Relaxed structures: GaAl3As4

A uniaxial stress strained GaAl3As4 along [100]. Positive strain is tensile. Indices refer to the conventional cell of the ordered crystal (Amm2). On the cubic axes of the simpler crystal in which Al and Ga aren't told apart, [100] is of the type <110>. The atoms and the rest of the lattice relaxed, so that the only stress is the imposed one.

GaAl3As4 (Amm2), relaxed in PBEsol:
{"group": "Amm2", "cell": {"a": 4.014, "b": 8.022, "c": 11.33}, "sites": [["Al", "2b", 0.5, 0, 0.9999], ["Al", "4d", 0, 0.2494, 0.75], ["As", "2a", 0, 0, 0.3748], ["As", "2a", 0, 0, 0.8752], ["As", "4e", 0.5, 0.2499, 0.1251], ["Ga", "2b", 0.5, 0, 0.5]]}

GaAl3As4 (Amm2), relaxed in r2SCAN+D3(BJ)-ATM:
{"group": "Amm2", "cell": {"a": 4.002, "b": 7.999, "c": 11.301}, "sites": [["Al", "2b", 0.5, 0, 0.9998], ["Al", "4d", 0, 0.2494, 0.75], ["As", "2a", 0, 0, 0.3746], ["As", "2a", 0, 0, 0.8751], ["As", "4e", 0.5, 0.2496, 0.1252], ["Ga", "2b", 0.5, 0, 0.5001]]}

GaAl3As4 (Amm2), -3% uniaxial strain along [100], relaxed in PBEsol:
{"group": "Amm2", "cell": {"a": 3.893, "b": 8.029, "c": 11.488}, "sites": [["Al", "2b", 0.5, 0, 0.001], ["Al", "4d", 0, 0.2495, 0.7512], ["As", "2a", 0, 0, 0.3739], ["As", "2a", 0, 0, 0.8739], ["As", "4e", 0.5, 0.2499, 0.1239], ["Ga", "2b", 0.5, 0, 0.5012]]}

GaAl3As4 (Amm2), -3% uniaxial strain along [100], relaxed in r2SCAN+D3(BJ)-ATM:
{"group": "Amm2", "cell": {"a": 3.882, "b": 8.003, "c": 11.455}, "sites": [["Al", "2b", 0.5, 0, 0.0009], ["Al", "4d", 0, 0.2494, 0.7511], ["As", "2a", 0, 0, 0.3737], ["As", "2a", 0, 0, 0.8739], ["As", "4e", 0.5, 0.2496, 0.124], ["Ga", "2b", 0.5, 0, 0.5012]]}

GaAl3As4 (Amm2), -1.5% uniaxial strain along [100], relaxed in PBEsol:
{"group": "Amm2", "cell": {"a": 3.953, "b": 8.025, "c": 11.41}, "sites": [["Al", "2b", 0.5, 0, 0.0004], ["Al", "4d", 0, 0.2494, 0.7506], ["As", "2a", 0, 0, 0.3743], ["As", "2a", 0, 0, 0.8746], ["As", "4e", 0.5, 0.2499, 0.1245], ["Ga", "2b", 0.5, 0, 0.5006]]}

GaAl3As4 (Amm2), -1.5% uniaxial strain along [100], relaxed in r2SCAN+D3(BJ)-ATM:
{"group": "Amm2", "cell": {"a": 3.942, "b": 8.001, "c": 11.379}, "sites": [["Al", "2b", 0.5, 0, 0.0003], ["Al", "4d", 0, 0.2494, 0.7505], ["As", "2a", 0, 0, 0.3742], ["As", "2a", 0, 0, 0.8745], ["As", "4e", 0.5, 0.2496, 0.1246], ["Ga", "2b", 0.5, 0, 0.5006]]}

GaAl3As4 (Amm2), +1.5% uniaxial strain along [100], relaxed in PBEsol:
{"group": "Amm2", "cell": {"a": 4.074, "b": 8.02, "c": 11.247}, "sites": [["Al", "2b", 0.5, 0, 0.9993], ["Al", "4d", 0, 0.2494, 0.7494], ["As", "2a", 0, 0, 0.3752], ["As", "2a", 0, 0, 0.8758], ["As", "4e", 0.5, 0.2499, 0.1257], ["Ga", "2b", 0.5, 0, 0.4995]]}

GaAl3As4 (Amm2), +1.5% uniaxial strain along [100], relaxed in r2SCAN+D3(BJ)-ATM:
{"group": "Amm2", "cell": {"a": 4.062, "b": 7.998, "c": 11.22}, "sites": [["Al", "2b", 0.5, 0, 0.9993], ["Al", "4d", 0, 0.2493, 0.7494], ["As", "2a", 0, 0, 0.375], ["As", "2a", 0, 0, 0.8757], ["As", "4e", 0.5, 0.2496, 0.1258], ["Ga", "2b", 0.5, 0, 0.4995]]}

GaAl3As4 (Amm2), +3% uniaxial strain along [100], relaxed in PBEsol:
{"group": "Amm2", "cell": {"a": 4.134, "b": 8.018, "c": 11.161}, "sites": [["Al", "2b", 0.5, 0, 0.9987], ["Al", "4d", 0, 0.2494, 0.7488], ["As", "2a", 0, 0, 0.3756], ["As", "2a", 0, 0, 0.8763], ["As", "4e", 0.5, 0.2498, 0.1263], ["Ga", "2b", 0.5, 0, 0.499]]}

GaAl3As4 (Amm2), +3% uniaxial strain along [100], relaxed in r2SCAN+D3(BJ)-ATM:
{"group": "Amm2", "cell": {"a": 4.122, "b": 7.997, "c": 11.138}, "sites": [["Al", "2b", 0.5, 0, 0.9988], ["Al", "4d", 0, 0.2493, 0.7489], ["As", "2a", 0, 0, 0.3753], ["As", "2a", 0, 0, 0.8763], ["As", "4e", 0.5, 0.2496, 0.1264], ["Ga", "2b", 0.5, 0, 0.499]]}

GaAl3As4 (Amm2), +3% uniaxial strain along [100], other dimensions held, relaxed in PBEsol:
{"group": "Amm2", "cell": {"a": 4.134, "b": 8.023, "c": 11.328}, "sites": [["Al", "2b", 0.5, 0, 0.9988], ["Al", "4d", 0, 0.2495, 0.7489], ["As", "2a", 0, 0, 0.3756], ["As", "2a", 0, 0, 0.8762], ["As", "4e", 0.5, 0.2497, 0.1262], ["Ga", "2b", 0.5, 0, 0.4991]]}

GaAl3As4 (Amm2), +3% uniaxial strain along [100], other dimensions held, relaxed in r2SCAN+D3(BJ)-ATM:
{"group": "Amm2", "cell": {"a": 4.122, "b": 7.999, "c": 11.301}, "sites": [["Al", "2b", 0.5, 0, 0.9988], ["Al", "4d", 0, 0.2493, 0.749], ["As", "2a", 0, 0, 0.3754], ["As", "2a", 0, 0, 0.8762], ["As", "4e", 0.5, 0.2495, 0.1263], ["Ga", "2b", 0.5, 0, 0.4992]]}
